Computed properties of ZnGeAsSb (Cc)

ZnGeAsSb was built from ZnSnAsSb (Cc) by replacing Sn by Ge.

How was it computed?
The DFT code relaxed the cell in r2SCAN, with the DFT code's soft PAW datasets, plane waves to 500 eV, Gaussian smearing of 0.1 eV. A copy was also relaxed with the hybrid HSE06 and PBEsol.

Computing times, on virtual CPUs of a shared AMD EPYC server
Method | k-points | One run
r2SCAN | 7×7×7 | 4.1 min on 1 CPU
PBEsol | 7×7×7 | 2.8 min on 1 CPU
r2SCAN+SOC | 7×7×7 | 2.3 min on 6 CPUs
HSEsol+SOC | 4×4×4 | 4.6 min on 8 CPUs
HSE06 | 7×7×7 | 2 min on 12 CPUs
One run is the wall time to compute the 8-atom cell from scratch, at fixed geometry with those k-points, plus any analysis of its bands, orbitals and charges, which differs between methods.

Spin-orbit coupling is left out of the properties listed below, though the crystal holds Sb.

Where are the atoms?
The crystal is monoclinic (Cc). Its primitive cell in fractional coordinates:
a, b, c = 5.902, 5.902, 7.13 Å; α, β, γ = 114.07°, 114.07°, 90.01°
Zn 0.8597 0.1373 0
Zn 0.1373 0.8597 0.5
As 0.7637 0.5134 0.2493
As 0.5134 0.7637 0.7493
Ge 0.6383 0.411 0.4999
Ge 0.411 0.6383 0.9999
Sb 0.0138 0.2606 0.7506
Sb 0.2606 0.0138 0.2506

What is known of its stability?
At 0 K, r2SCAN finds no imaginary vibration at the zone centre.

What does the calculation predict?
Property | Method and value
Band gap (eV) | r2SCAN gives 0.30, HSE06 gives 0.65, PBEsol gives 0.00
Formation energy (eV/atom) | r2SCAN gives −0.128, HSE06 gives −0.139, PBEsol gives −0.040
Volume per atom (Å³) | r2SCAN gives 25.36, HSE06 gives 25.57, PBEsol gives 25.08
Harmonic-mean electron mass (m_e) | r2SCAN gives 0.024, HSE06 gives 0.040
Harmonic-mean hole mass (m_e) | r2SCAN gives 0.05, HSE06 gives 0.08
Highest TO phonon at Γ (cm⁻¹) | r2SCAN gives 256, PBEsol gives 254

In r2SCAN the valence edge is mainly Sb p and As p.